Relaxed structures: NbPd3

In NbPd3, one Nb atom in 9 was replaced by Zn, Ge or Sr. All runs used one cell of 36 atoms, in which the atoms and the lattice relaxed.

Zn substituting for Nb in NbPd3 (I4/mmm), 1 in 9, relaxed in r2SCAN:
{"group": "I4/mmm", "cell": {"a": 11.723, "c": 7.966}, "sites": [["Nb", "8h", 0.1678, 0.1678, 0.5], ["Nb", "8i", 0, 0.3321, 0], ["Pd", "2b", 0, 0, 0.5], ["Pd", "4d", 0, 0.5, 0.25], ["Pd", "8h", 0.1673, 0.1673, 0], ["Pd", "8j", 0, 0.3335, 0.5], ["Pd", "16k", 0.1666, 0.3334, 0.25], ["Pd", "16n", 0, 0.1665, 0.252], ["Zn", "2a", 0, 0, 0]]}

Zn substituting for Nb in NbPd3 (I4/mmm), 1 in 9, relaxed in PBEsol:
{"group": "I4/mmm", "cell": {"a": 11.65, "c": 7.907}, "sites": [["Nb", "8h", 0.1677, 0.1677, 0.5], ["Nb", "8i", 0, 0.332, 0], ["Pd", "2b", 0, 0, 0.5], ["Pd", "4d", 0, 0.5, 0.25], ["Pd", "8h", 0.1674, 0.1674, 0], ["Pd", "8j", 0, 0.3335, 0.5], ["Pd", "16k", 0.1666, 0.3334, 0.25], ["Pd", "16n", 0, 0.1665, 0.2519], ["Zn", "2a", 0, 0, 0]]}

Zn substituting for Nb in NbPd3 (I4/mmm), 1 in 9, relaxed in HSE06:
{"group": "I4/mmm", "cell": {"a": 11.684, "c": 7.959}, "sites": [["Nb", "8h", 0.1679, 0.1679, 0.5], ["Nb", "8i", 0, 0.3318, 0], ["Pd", "2b", 0, 0, 0.5], ["Pd", "4d", 0, 0.5, 0.25], ["Pd", "8h", 0.168, 0.168, 0], ["Pd", "8j", 0, 0.3341, 0.5], ["Pd", "16k", 0.1666, 0.3334, 0.25], ["Pd", "16n", 0, 0.167, 0.2529], ["Zn", "2a", 0, 0, 0]]}

Zn substituting for Nb in NbPd3 (I4/mmm), 1 in 9, relaxed in HSE12s:
{"group": "I4/mmm", "cell": {"a": 11.666, "c": 7.947}, "sites": [["Nb", "8h", 0.1679, 0.1679, 0.5], ["Nb", "8i", 0, 0.3317, 0], ["Pd", "2b", 0, 0, 0.5], ["Pd", "4d", 0, 0.5, 0.25], ["Pd", "8h", 0.168, 0.168, 0], ["Pd", "8j", 0, 0.3343, 0.5], ["Pd", "16k", 0.1666, 0.3334, 0.25], ["Pd", "16n", 0, 0.1671, 0.2531], ["Zn", "2a", 0, 0, 0]]}

Ge substituting for Nb in NbPd3 (I4/mmm), 1 in 9, relaxed in r2SCAN:
{"group": "I4/mmm", "cell": {"a": 11.722, "c": 7.976}, "sites": [["Ge", "2a", 0, 0, 0], ["Nb", "8h", 0.168, 0.168, 0.5], ["Nb", "8i", 0, 0.3334, 0], ["Pd", "2b", 0, 0, 0.5], ["Pd", "4d", 0, 0.5, 0.25], ["Pd", "8h", 0.1678, 0.1678, 0], ["Pd", "8j", 0, 0.3324, 0.5], ["Pd", "16k", 0.1666, 0.3334, 0.25], ["Pd", "16n", 0, 0.1661, 0.2507]]}

Ge substituting for Nb in NbPd3 (I4/mmm), 1 in 9, relaxed in PBEsol:
{"group": "I4/mmm", "cell": {"a": 11.648, "c": 7.918}, "sites": [["Ge", "2a", 0, 0, 0], ["Nb", "8h", 0.1678, 0.1678, 0.5], ["Nb", "8i", 0, 0.3332, 0], ["Pd", "2b", 0, 0, 0.5], ["Pd", "4d", 0, 0.5, 0.25], ["Pd", "8h", 0.1677, 0.1677, 0], ["Pd", "8j", 0, 0.3324, 0.5], ["Pd", "16k", 0.1666, 0.3334, 0.25], ["Pd", "16n", 0, 0.1661, 0.2506]]}

Ge substituting for Nb in NbPd3 (I4/mmm), 1 in 9, relaxed in HSE06:
{"group": "I4/mmm", "cell": {"a": 11.677, "c": 7.965}, "sites": [["Ge", "2a", 0, 0, 0], ["Nb", "8h", 0.168, 0.168, 0.5], ["Nb", "8i", 0, 0.333, 0], ["Pd", "2b", 0, 0, 0.5], ["Pd", "4d", 0, 0.5, 0.25], ["Pd", "8h", 0.1679, 0.1679, 0], ["Pd", "8j", 0, 0.3327, 0.5], ["Pd", "16k", 0.1665, 0.3335, 0.25], ["Pd", "16n", 0, 0.1662, 0.251]]}

Ge substituting for Nb in NbPd3 (I4/mmm), 1 in 9, relaxed in HSE12s:
{"group": "I4/mmm", "cell": {"a": 11.659, "c": 7.951}, "sites": [["Ge", "2a", 0, 0, 0], ["Nb", "8h", 0.168, 0.168, 0.5], ["Nb", "8i", 0, 0.333, 0], ["Pd", "2b", 0, 0, 0.5], ["Pd", "4d", 0, 0.5, 0.25], ["Pd", "8h", 0.1677, 0.1677, 0], ["Pd", "8j", 0, 0.3328, 0.5], ["Pd", "16k", 0.1666, 0.3334, 0.25], ["Pd", "16n", 0, 0.1662, 0.2512]]}

Sr substituting for Nb in NbPd3 (I4/mmm), 1 in 9, relaxed in r2SCAN:
{"group": "I4/mmm", "cell": {"a": 11.807, "c": 8.061}, "sites": [["Nb", "8h", 0.1676, 0.1676, 0.5], ["Nb", "8i", 0, 0.3323, 0], ["Pd", "2b", 0, 0, 0.5], ["Pd", "4d", 0, 0.5, 0.25], ["Pd", "8h", 0.1727, 0.1727, 0], ["Pd", "8j", 0, 0.3398, 0.5], ["Pd", "16k", 0.1663, 0.3337, 0.25], ["Pd", "16n", 0, 0.1721, 0.2635], ["Sr", "2a", 0, 0, 0]]}

Sr substituting for Nb in NbPd3 (I4/mmm), 1 in 9, relaxed in PBEsol:
{"group": "I4/mmm", "cell": {"a": 11.727, "c": 7.996}, "sites": [["Nb", "8h", 0.1675, 0.1675, 0.5], ["Nb", "8i", 0, 0.3321, 0], ["Pd", "2b", 0, 0, 0.5], ["Pd", "4d", 0, 0.5, 0.25], ["Pd", "8h", 0.1723, 0.1723, 0], ["Pd", "8j", 0, 0.339, 0.5], ["Pd", "16k", 0.1663, 0.3337, 0.25], ["Pd", "16n", 0, 0.1718, 0.2624], ["Sr", "2a", 0, 0, 0]]}

Sr substituting for Nb in NbPd3 (I4/mmm), 1 in 9, relaxed in HSE06:
{"group": "I4/mmm", "cell": {"a": 11.764, "c": 8.054}, "sites": [["Nb", "8h", 0.1677, 0.1677, 0.5], ["Nb", "8i", 0, 0.3329, 0], ["Pd", "2b", 0, 0, 0.5], ["Pd", "4d", 0, 0.5, 0.25], ["Pd", "8h", 0.1728, 0.1728, 0], ["Pd", "8j", 0, 0.3402, 0.5], ["Pd", "16k", 0.1663, 0.3337, 0.25], ["Pd", "16n", 0, 0.1721, 0.2639], ["Sr", "2a", 0, 0, 0]]}

Sr substituting for Nb in NbPd3 (I4/mmm), 1 in 9, relaxed in HSE12s:
{"group": "I4/mmm", "cell": {"a": 11.747, "c": 8.041}, "sites": [["Nb", "8h", 0.1678, 0.1678, 0.5], ["Nb", "8i", 0, 0.3331, 0], ["Pd", "2b", 0, 0, 0.5], ["Pd", "4d", 0, 0.5, 0.25], ["Pd", "8h", 0.1727, 0.1727, 0], ["Pd", "8j", 0, 0.3404, 0.5], ["Pd", "16k", 0.1663, 0.3337, 0.25], ["Pd", "16n", 0, 0.1722, 0.264], ["Sr", "2a", 0, 0, 0]]}
